Tetragonal EuAgGa3 from first principles

This crystal was built from BaAgGa3 (I4mm) by replacing Ba by Eu.

Method
The geometry is from PBEsol (VASP, 520 eV cutoff) under symmetry constraints. Single-point runs followed with PBEsol+SOC (VASP). Values from the machine-learned potential PET-OMat-S follow a separate relaxation.

Computing times, on virtual CPUs of a shared Intel Xeon server
Method | k-points | One run
PBEsol (VASP) | 9×9×9 | 2 min on 6 CPUs
PBEsol+SOC (VASP) | 9×9×9 | 7 min on 12 CPUs
r2SCAN (VASP) | 9×9×9 | 4.5 min on 6 CPUs
SCAN+rVV10 (VASP) | 9×9×9 | 5.5 min on 8 CPUs
PET-OMat-S | n/a | under 1 s on 1 CPU
One run is the wall time to compute the 5-atom cell from scratch, at fixed geometry with those k-points, plus any analysis of its bands, orbitals and charges, which differs between methods.

PBEsol: Without U the 4f levels lie too near the Fermi level. PBEsol+SOC: Without U the 4f levels lie too near the Fermi level; the spins' axis needn't be the easy one; such a functional's orbital moments tend to be too small, by 30 to 50% in metallic Fe and Co and several times over in CoO; the orbital moments and any gap depend on which of an open shell's states the run finds, which needn't be the lowest. Bulk EuAgGa3 was computed with parallel spins. At its relaxed geometry under PBEsol, one antiparallel start ends about 15 meV per magnetic atom lower, so the moment, gap and stability given are not the ground state's.

Structure
data_EuAgGa3
_symmetry_space_group_name_H-M 'I4mm'
_symmetry_Int_Tables_number 107
_cell_length_a 4.235
_cell_length_b 4.235
_cell_length_c 11.072
_cell_angle_alpha 90
_cell_angle_beta 90
_cell_angle_gamma 90
loop_
_atom_site_label
_atom_site_fract_x
_atom_site_fract_y
_atom_site_fract_z
Ga1 0 0 0.3934
Ga2 0 0.5 0.2544
Ag1 0 0 0.6197
Eu1 0 0 0.9938

Stability
At 0 K, PET-OMat-S finds no imaginary vibration in a supercell of 40 atoms.

Properties
Property | PBEsol | PBEsol+SOC | PET-OMat-S
Formation energy (eV/atom) | −0.450 | n/a | −0.402
Spin moment per atom (μB) | 1.37 | 1.36 | n/a
Volume per atom (Å³) | 19.86 | n/a | 21.29
Bulk modulus (GPa) | n/a | n/a | 53

It has no band gap in PBEsol, and the states at the Fermi level are mainly Eu f.